Relaxed structures: ZrNiAuIn

In ZrNiAuIn, every Ni atom was replaced by Mn, Fe, Co or Pd. Each began in the structure of ZrNiAuIn, and the atoms and the lattice relaxed within its symmetry.

ZrPdAuIn (P4mm), held on the lattice of ZrNiAuIn, relaxed in PBE (Quantum ESPRESSO):
{"group": "P4mm", "cell": {"a": 3.377, "c": 6.523}, "sites": [["Au", "1b", 0.5, 0.5, 0.7347], ["In", "1a", 0, 0, 0.0078], ["Pd", "1b", 0.5, 0.5, 0.2666], ["Zr", "1a", 0, 0, 0.4909]]}
